Relaxed structures: La3TlC

In La3TlC, every La atom was replaced by Sc, Y or Lu. Each began in the structure of La3TlC, and the atoms and the lattice relaxed within its symmetry.

La3TlC (Pm-3m), relaxed in LAK (VASP):
{"group": "Pm-3m", "cell": {"a": 5.332}, "sites": [["C", "1b", 0.5, 0.5, 0.5], ["La", "3c", 0, 0.5, 0.5], ["Tl", "1a", 0, 0, 0]]}

La3TlC (Pm-3m), relaxed in rev-vdW-DF2 (CP2K):
{"group": "Pm-3m", "cell": {"a": 5.244}, "sites": [["C", "1b", 0.5, 0.5, 0.5], ["La", "3c", 0, 0.5, 0.5], ["Tl", "1a", 0, 0, 0]]}

Sc3TlC (Pm-3m), relaxed in PBEsol (VASP):
{"group": "Pm-3m", "cell": {"a": 4.503}, "sites": [["C", "1b", 0.5, 0.5, 0.5], ["Sc", "3c", 0, 0.5, 0.5], ["Tl", "1a", 0, 0, 0]]}

Sc3TlC (Pm-3m), relaxed in LDA (GPAW):
{"group": "Pm-3m", "cell": {"a": 4.448}, "sites": [["C", "1b", 0.5, 0.5, 0.5], ["Sc", "3c", 0, 0.5, 0.5], ["Tl", "1a", 0, 0, 0]]}

Sc3TlC (Pm-3m), relaxed in LAK (VASP):
{"group": "Pm-3m", "cell": {"a": 4.584}, "sites": [["C", "1b", 0.5, 0.5, 0.5], ["Sc", "3c", 0, 0.5, 0.5], ["Tl", "1a", 0, 0, 0]]}

Sc3TlC (Pm-3m), relaxed in rev-vdW-DF2 (CP2K):
{"group": "Pm-3m", "cell": {"a": 4.529}, "sites": [["C", "1b", 0.5, 0.5, 0.5], ["Sc", "3c", 0, 0.5, 0.5], ["Tl", "1a", 0, 0, 0]]}

Y3TlC (Pm-3m), relaxed in PBEsol (VASP):
{"group": "Pm-3m", "cell": {"a": 4.861}, "sites": [["C", "1b", 0.5, 0.5, 0.5], ["Tl", "1a", 0, 0, 0], ["Y", "3c", 0, 0.5, 0.5]]}

Y3TlC (Pm-3m), relaxed in LDA (GPAW):
{"group": "Pm-3m", "cell": {"a": 4.807}, "sites": [["C", "1b", 0.5, 0.5, 0.5], ["Tl", "1a", 0, 0, 0], ["Y", "3c", 0, 0.5, 0.5]]}

Y3TlC (Pm-3m), relaxed in LAK (VASP):
{"group": "Pm-3m", "cell": {"a": 4.966}, "sites": [["C", "1b", 0.5, 0.5, 0.5], ["Tl", "1a", 0, 0, 0], ["Y", "3c", 0, 0.5, 0.5]]}

Y3TlC (Pm-3m), relaxed in rev-vdW-DF2 (CP2K):
{"group": "Pm-3m", "cell": {"a": 4.897}, "sites": [["C", "1b", 0.5, 0.5, 0.5], ["Tl", "1a", 0, 0, 0], ["Y", "3c", 0, 0.5, 0.5]]}

Lu3TlC (Pm-3m), relaxed in PBEsol (VASP):
{"group": "Pm-3m", "cell": {"a": 4.718}, "sites": [["C", "1b", 0.5, 0.5, 0.5], ["Lu", "3c", 0, 0.5, 0.5], ["Tl", "1a", 0, 0, 0]]}

Lu3TlC (Pm-3m), relaxed in LDA (GPAW):
{"group": "Pm-3m", "cell": {"a": 4.657}, "sites": [["C", "1b", 0.5, 0.5, 0.5], ["Lu", "3c", 0, 0.5, 0.5], ["Tl", "1a", 0, 0, 0]]}

Lu3TlC (Pm-3m), relaxed in LAK (VASP):
{"group": "Pm-3m", "cell": {"a": 4.819}, "sites": [["C", "1b", 0.5, 0.5, 0.5], ["Lu", "3c", 0, 0.5, 0.5], ["Tl", "1a", 0, 0, 0]]}

Lu3TlC (Pm-3m), relaxed in rev-vdW-DF2 (CP2K):
{"group": "Pm-3m", "cell": {"a": 4.738}, "sites": [["C", "1b", 0.5, 0.5, 0.5], ["Lu", "3c", 0, 0.5, 0.5], ["Tl", "1a", 0, 0, 0]]}

Lu3TlC (Pm-3m), held on the lattice of La3TlC, relaxed in PBEsol (VASP):
{"group": "Pm-3m", "cell": {"a": 5.162}, "sites": [["C", "1b", 0.5, 0.5, 0.5], ["Lu", "3c", 0, 0.5, 0.5], ["Tl", "1a", 0, 0, 0]]}

Lu3TlC (Pm-3m), held on the lattice of La3TlC, relaxed in LDA (GPAW):
{"group": "Pm-3m", "cell": {"a": 5.115}, "sites": [["C", "1b", 0.5, 0.5, 0.5], ["Lu", "3c", 0, 0.5, 0.5], ["Tl", "1a", 0, 0, 0]]}

Lu3TlC (Pm-3m), held on the lattice of La3TlC, relaxed in LAK (VASP):
{"group": "Pm-3m", "cell": {"a": 5.333}, "sites": [["C", "1b", 0.5, 0.5, 0.5], ["Lu", "3c", 0, 0.5, 0.5], ["Tl", "1a", 0, 0, 0]]}

Lu3TlC (Pm-3m), held on the lattice of La3TlC, relaxed in rev-vdW-DF2 (CP2K):
{"group": "Pm-3m", "cell": {"a": 5.244}, "sites": [["C", "1b", 0.5, 0.5, 0.5], ["Lu", "3c", 0, 0.5, 0.5], ["Tl", "1a", 0, 0, 0]]}
